Magnetic moments of Sm3Y3V3Fe20 (R3m)

The starting structure is that of Gd3Y3Fe23 (R3m), with Y replaced by Sm, the Fe on one of its sites replaced by V, and Gd replaced by Y.

VASP relaxed the atoms and the lattice in PBE, with PBE PAW potentials (V_pv, Fe_pv, Y_sv, Sm_3), a 520 eV cutoff, Gaussian smearing of 0.1 eV and 4×4×4 k-points along the computed cell's own vectors. The spins are collinear and spin–orbit coupling is left out, so no moment has an orbital part. An atom's moment is the part within a sphere round it, so the atoms' moments needn't add up to the cell's. In a test, such moments on V to Ni lay typically 0.2 to 0.4 μB from measured ordered moments.

Computing times, on virtual CPUs of a shared Intel Xeon server
Method | k-points | Work | Runs | Total CPU time
PBE (VASP) | 4×4×4 | 1 cell of 29 atoms, relaxed | 3 | 7.6 h
A total includes any relaxation, mostly from another method's geometry, and further runs for band edges, spin states, other properties or references, whose cells and meshes can differ.

The 4f electrons of Sm are frozen in the core, as in Sm³⁺, so no computed moment includes theirs. By Hund's rules the free ion has 0.71 μB, from spin and orbit together, and a crystal's field can lower that. The PBE formation energy is against the pure elements, each relaxed by the same method, and has no fitted corrections. In a test on known compounds, such values lay typically 0.05 eV per atom from measured enthalpies, and over 0.18 in one case of ten. It doesn't show whether the crystal is stable against other compounds.

The crystal is trigonal (R3m). Its 29-atom cell in extended XYZ format, in Å:
29
Lattice="4.2617 2.4605 6.9855 -4.2617 2.4605 6.9855 0 -4.921 6.9855" pbc="T T T"
V 0 2.496 14.834
V 2.162 -1.248 14.834
V -2.162 -1.248 14.834
Fe 0 0 6.804
Fe 0 1.448 4.728
Fe 1.254 -0.724 4.728
Fe -1.254 -0.724 4.728
Fe 0 0 14.171
Fe 0 -1.461 16.262
Fe -1.265 0.73 16.262
Fe 1.265 0.73 16.262
Fe 0 0 20.955
Fe 0 0 2.564
Fe 0 -2.465 6.125
Fe -2.134 1.232 6.125
Fe 2.134 1.232 6.125
Fe 0 0 18.369
Fe 2.098 1.211 3.465
Fe -2.098 1.211 3.465
Fe 0 -2.423 3.465
Fe -2.104 -1.215 7.005
Fe 2.104 -1.215 7.005
Fe 0 2.43 7.005
Y 1.727 0.997 9.052
Y -1.727 0.997 9.052
Y 0 -1.994 9.052
Sm -1.763 -1.018 11.881
Sm 1.763 -1.018 11.881
Sm 0 2.036 11.881

Spin moments in μB, without the 4f electrons of Sm, in the same order of atoms:
PBE: −1.57 −1.57 −1.57 2.04 2.14 2.14 2.14 2.22 2.09 2.09 2.09 2.25 2.45 2.44 2.44 2.44 2.44 2.00 2.00 2.00 1.87 1.87 1.87 −0.40 −0.40 −0.40 −0.31 −0.31 −0.31

Property | Method and value
Net spin moment of the 29-atom cell, without the 4f electrons of Sm | PBE gives 33.79 μB
Formation energy | PBE gives −0.023 eV/atom
Volume | PBE gives 15.16 Å³ per atom

In PBE the state given has antiparallel spins that don't cancel, and no gap or one of under 0.1 eV. Its spins started with sizes of 2.5 μB on V and 3 μB on Fe. The crystal was relaxed from a start with parallel spins. No other order was tried, so the true one is left open. The relaxation kept the symmetry of the atoms and their starting spins. Any distortions of under 0.02 Å were then averaged out.